Crystal record: CaAl6 (Pm-3m)

This crystal was built from CaB6 (Pm-3m) by replacing B by Al.

How was it computed?
The geometry is from r2SCAN (VASP, 520 eV cutoff) under symmetry constraints. Single-point runs followed with LDA (GPAW). Values from PBEsol (VASP) and the machine-learned potential MACE-MPA-0 follow a separate relaxation.

Computing times, on virtual CPUs of a shared Intel Xeon server
Method | k-points | One run
r2SCAN (VASP) | 7×7×7 | not given
r2SCAN (GPAW) | 7×7×7 | 2 min on 2 CPUs
PBEsol (VASP) | 7×7×7 | not given
LDA (GPAW) | 7×7×7 | 88 s on 2 CPUs
MS2 (GPAW) | 7×7×7 | 94 s on 2 CPUs
MACE-MPA-0 | n/a | under 1 s on 1 CPU
One run is the wall time to compute the 7-atom cell from scratch, at fixed geometry with those k-points, plus any analysis of its bands, orbitals and charges, which differs between methods.

A machine-learned potential finds that this structure, once disturbed, distorts and gains at least 353 meV per atom. The density of states is a broadened average over interpolated bands, and can be 20% or more from the value at the Fermi level itself.

Where are the atoms?
The crystal is cubic (Pm-3m). Its primitive cell in extended XYZ format, in Å:
7
Lattice="6.1121 0 0 0 6.1121 0 0 0 6.1121" pbc="T T T"
Al 1.219 3.056 3.056
Al 3.056 3.056 4.893
Al 3.056 3.056 1.219
Al 3.056 1.219 3.056
Al 3.056 4.893 3.056
Al 4.893 3.056 3.056
Ca 0 0 0

What is known of its stability?
At 0 K, PBEsol finds it unstable, with imaginary vibration at the zone centre (down to 97i cm⁻¹). In r2SCAN it is unstable against its elements.

What does the calculation predict?
Property | r2SCAN | PBEsol | MACE-MPA-0 | LDA
Formation energy (eV/atom) | 0.429 | 0.527 | 0.549 | n/a
Volume per atom (Å³) | 32.62 | 32.74 | 33.37 | n/a
Density of states at E_F (states/eV per atom) | 0.13 | 0.22 | n/a | 0.24
Highest phonon at Γ (cm⁻¹) | n/a | 549 | 438 | n/a

It has no band gap in r2SCAN, and the states at the Fermi level are mainly Al p and Ca d.